Trigonal UPt from first principles

UPt was derived from UPt (Cmcm) by relaxing it anew from the CuPt type structure.

The geometry is from PBEsol (our DFT code, 420 eV cutoff) under symmetry constraints. Single-point runs followed with the hybrid HSE06 (our DFT code).

Computing times, on virtual CPUs of a shared AMD EPYC server
Method | k-points | One run
PBEsol (our DFT code) | 15×15×15 | 83 s on 1 CPU
mBEEF (VASP) | 15×15×15 | not given
r2SCAN (our DFT code) | 15×15×15 | 43 s on 2 CPUs
HSE06 (our DFT code) | 12×12×12 | 3.4 min on 16 CPUs
HISS (our DFT code) | 12×12×12 | 4.2 min on 16 CPUs
One run is the wall time to compute the 2-atom cell from scratch, at fixed geometry with those k-points, plus any analysis of its bands, orbitals and charges, which differs between methods.

In compounds of U, Np and Pu the orbital moment opposes the spin and is usually the larger, so a spin moment doesn't compare with a measured moment. Several 5f metals to which DFT gives moments, such as δ-Pu and UAl2, really have no magnetic order. Spin-orbit coupling is strong in a 5f shell, and a method leaves it out unless its name or settings say otherwise. PBEsol: Without a Hubbard U, the 5f levels lie too near the Fermi level, and PBEsol's volumes for magnetic 5f compounds are typically 4 to 5% below the measured ones. HSE06: A partly filled 5f shell can settle in one of several states, which need not be the lowest, nor the same in every cell. HSE06 tends to make a metal's bands too wide and its moments too large, so a GGA is often nearer to measurement. The spins were started parallel, and another order may lie lower. A review of the runs doubts the formation energy from HSE06 (our DFT code) and HISS (our DFT code), as the result may owe much to the strain of another method's geometry.

Property | Method and value
Formation energy (eV/atom) | PBEsol gives −0.198
Spin moment per atom (μB) | PBEsol gives 0.19, HSE06 gives 0.66
Volume per atom (Å³) | PBEsol gives 17.88
Bulk modulus (GPa) | PBEsol gives 197

It has no band gap in PBEsol, and the states at the Fermi level are mainly U f. It has none in HSE06 or HISS either. In VASP, PBEsol gives a spin moment per atom of 0.00 μB. With 20×20×20 k-points in place of 15×15×15, PBEsol gives a spin moment per atom of 0.00 μB. r2SCAN in our DFT code disagrees on the spin moment per atom, giving 0.97 μB. All-electron LDA (VWN) in the program FLEUR disagrees on the spin moment per atom, giving 0.00 μB. The machine-learned potential SevenNet-0 has no result, as it relaxes the crystal to another structure.

At 0 K, PBEsol finds no imaginary vibration at the zone centre. In PBEsol another structure, of space group Cmcm, lies 180 meV/atom lower.

The crystal is trigonal (R-3m). Its primitive cell in extended XYZ format, in Å:
2
Lattice="-1.4245 2.4673 0 2.849 0 0 1.4245 -0.8224 -5.0865" pbc="T T T"
U 0 0 0
Pt 1.424 0.822 -2.543